Relaxed structures: Al2NP

In Al2NP, every Al atom was replaced by B, Ga or In. Each began in the structure of Al2NP, and the atoms and the lattice relaxed within its symmetry.

Al2NP (P-6m2), unstable to distortion according to a learned potential, relaxed in rev-vdW-DF2 (VASP):
{"group": "P-6m2", "cell": {"a": 3.659, "c": 5.732}, "sites": [["Al", "1c", "1/3", "2/3", 0], ["Al", "1f", "2/3", "1/3", 0.5], ["N", "1b", 0, 0, 0.5], ["P", "1e", "2/3", "1/3", 0]]}

B2NP (P-6m2), unstable to distortion according to a learned potential, relaxed in rev-vdW-DF2 (VASP):
{"group": "P-6m2", "cell": {"a": 2.921, "c": 6.594}, "sites": [["B", "1c", "1/3", "2/3", 0], ["B", "1f", "2/3", "1/3", 0.5], ["N", "1b", 0, 0, 0.5], ["P", "1e", "2/3", "1/3", 0]]}

Ga2NP (P-6m2), unstable to distortion according to a learned potential, relaxed in rev-vdW-DF2 (VASP):
{"group": "P-6m2", "cell": {"a": 3.655, "c": 6.207}, "sites": [["Ga", "1c", "1/3", "2/3", 0], ["Ga", "1f", "2/3", "1/3", 0.5], ["N", "1b", 0, 0, 0.5], ["P", "1e", "2/3", "1/3", 0]]}

In2NP (P-6m2), unstable to distortion according to a learned potential, relaxed in rev-vdW-DF2 (VASP):
{"group": "P-6m2", "cell": {"a": 4.041, "c": 6.083}, "sites": [["In", "1c", "1/3", "2/3", 0], ["In", "1f", "2/3", "1/3", 0.5], ["N", "1b", 0, 0, 0.5], ["P", "1e", "2/3", "1/3", 0]]}

Ga2NP (P-6m2), held on the lattice of Al2NP, relaxed in rev-vdW-DF2 (VASP):
{"group": "P-6m2", "cell": {"a": 3.659, "c": 5.732}, "sites": [["Ga", "1c", "1/3", "2/3", 0], ["Ga", "1f", "2/3", "1/3", 0.5], ["N", "1b", 0, 0, 0.5], ["P", "1e", "2/3", "1/3", 0]]}
